Relaxed structures: MnFeCoNi

In MnFeCoNi, every Ni atom was replaced by Pd or Pt. Each began in the structure of MnFeCoNi, and the atoms and the lattice relaxed within its symmetry.

MnFeCoPd (Pmm2), held on the lattice of MnFeCoNi, spin-polarized, relaxed in PBEsol (GPAW):
{"group": "Pmm2", "cell": {"a": 2.481, "b": 3.469, "c": 4.947}, "sites": [["Co", "1d", 0.5, 0.5, 0.7491], ["Fe", "1a", 0, 0, 0.977], ["Mn", "1a", 0, 0, 0.5245], ["Pd", "1d", 0.5, 0.5, 0.2493]]}
